ScMnAu4 (C2/m)

The starting structure is that of MnAu2 (I4/mmm), with half of the Mn replaced by Sc in one ordered arrangement.

The geometry is from PBE (Quantum ESPRESSO, 40 Ry cutoff) under symmetry constraints. Values from the machine-learned potential MACE-MPA-0 follow a separate relaxation.

Computing times, on virtual CPUs of a shared server
Method | k-points | One run
PBE (Quantum ESPRESSO) | 10×10×6 | 4.2 min on 16 CPUs
MACE-MPA-0 | n/a | under 1 s on 1 CPU
One run is the wall time to compute the 6-atom cell from scratch, at fixed geometry with those k-points, plus any analysis of its bands, orbitals and charges, which differs between methods.

The density of states is a broadened average over interpolated bands, and can be 20% or more from the value at the Fermi level itself. The formation energy's elemental references include antiferromagnetic fcc Mn. The spins were started parallel, and another order may lie lower.

The crystal is monoclinic (C2/m). Its primitive cell in extended XYZ format, in Å:
6
Lattice="4.7098 -1.794 0.0082 4.7098 1.794 0.0082 -2.4428 0 6.3236" pbc="T T T"
Sc 0 0 0
Mn -1.221 0 3.162
Au 5.379 0 2.147
Au 2.727 0 1.117
Au 4.25 0 5.223
Au 1.598 0 4.193

At 0 K, MACE-MPA-0 finds no imaginary vibration in a supercell of 48 atoms.

Property | PBE | MACE-MPA-0
Formation energy (eV/atom) | −0.457 | −0.452
Spin moment per atom (μB) | 0.65 | n/a
Volume per atom (Å³) | 17.82 | 18.07
Bulk modulus (GPa) | n/a | 121
Density of states at E_F (states/eV per atom) | 0.43 | n/a

It has no band gap in PBE.